Relaxed structures: MgZnO2

One point defect at a time was put into MgZnO2: O vacancy (site 8 of 8); Cu interstitial. The perfect cell has 32 atoms. Its lattice was held, and the atoms relaxed.

MgZnO2 (Cm), relaxed in PBE (VASP):
{"group": "Cm", "cell": {"a": 10.806, "b": 3.274, "c": 11.285, "beta": 100.22}, "sites": [["Mg", "2a", 0.0015, 0, 0.5016], ["Mg", "2a", 0.2498, 0.5, 0.1253], ["Mg", "2a", 0.252, 0, 0.8754], ["Mg", "2a", 0.4999, 0, 0.2511], ["O", "2a", 0.0596, 0, 0.3439], ["O", "2a", 0.0618, 0.5, 0.5923], ["O", "2a", 0.0631, 0.5, 0.0962], ["O", "2a", 0.0648, 0, 0.8449], ["O", "2a", 0.31, 0.5, 0.9685], ["O", "2a", 0.3125, 0, 0.7195], ["O", "2a", 0.3129, 0, 0.2163], ["O", "2a", 0.3143, 0.5, 0.4677], ["Zn", "2a", 0.001, 0.5, 0.7502], ["Zn", "2a", 0.2482, 0, 0.3728], ["Zn", "2a", 0.2504, 0.5, 0.6238], ["Zn", "2a", 0.4985, 0.5, 0.0006]]}

A neutral O vacancy (site 8 of 8) in MgZnO2 (Cm), 32-atom cell, relaxed in PBE (VASP):
31
Lattice="5.4029 1.6369 -0.0092 0 6.5475 0 3.4193 -1.6369 11.1" pbc="T T T"
Zn 0.025 3.279 0
O 2.008 6.545 0.32
O 2.003 3.278 0.366
Mg 2.441 1.621 1.401
Mg 2.439 4.929 1.412
O 4.41 1.636 1.715
O 4.412 4.914 1.732
Zn 4.929 3.268 2.766
Zn 4.9 6.555 2.786
O 1.496 1.598 3.169
O 1.476 4.957 3.173
Zn 1.951 3.281 4.183
Zn 1.858 -0.003 4.421
O 3.946 3.28 4.522
O 3.914 6.542 4.537
Mg 4.323 1.636 5.507
Mg 4.415 4.913 5.539
O 6.372 4.909 5.924
Zn 6.854 3.124 6.838
Zn 6.869 6.678 6.851
O 3.447 1.629 7.263
O 3.441 4.919 7.272
Mg 3.921 0.001 8.304
Mg 3.904 3.273 8.285
O 5.887 0.019 8.636
O 5.877 3.251 8.624
Mg 6.378 4.906 9.647
Mg 6.375 1.639 9.698
O 8.34 1.642 10.023
O 8.336 4.906 10.009
Zn 3.444 4.907 11.085

A neutral Cu interstitial in MgZnO2 (Cm), 32-atom cell, relaxed in PBE (VASP):
33
Lattice="5.4029 1.6369 -0.0092 0 6.5475 0 3.4193 -1.6369 11.1" pbc="T T T"
Zn 5.406 4.953 0.037
O 1.961 6.513 0.337
O 1.955 3.318 0.417
Mg 2.39 1.617 1.288
Mg 2.382 4.938 1.426
O 4.321 1.61 1.668
O 4.333 4.909 1.726
Zn 4.794 3.238 2.722
Zn 4.823 6.556 2.732
O 1.368 1.507 2.943
O 1.391 4.885 3.126
Zn 1.883 3.077 3.958
Zn 1.961 0.047 4.097
O 3.771 3.194 4.447
O 3.905 6.541 4.554
Mg 4.305 1.681 5.546
Mg 4.134 4.797 5.5
Cu 6.235 6.374 5.455
O 6.119 4.525 5.628
O 6.309 1.684 5.887
Zn 6.889 3.338 7.004
O 3.467 1.704 7.326
O 3.604 4.989 7.405
Zn 7.107 6.864 7.489
Mg 4.024 0.119 8.392
Mg 3.983 3.302 8.381
O 5.915 3.307 8.745
O 5.905 0.101 8.942
Mg 6.398 4.918 9.771
Mg 6.412 1.768 9.872
O 8.364 1.681 10.049
O 8.342 4.926 10.035
Zn 3.423 -1.62 11.096
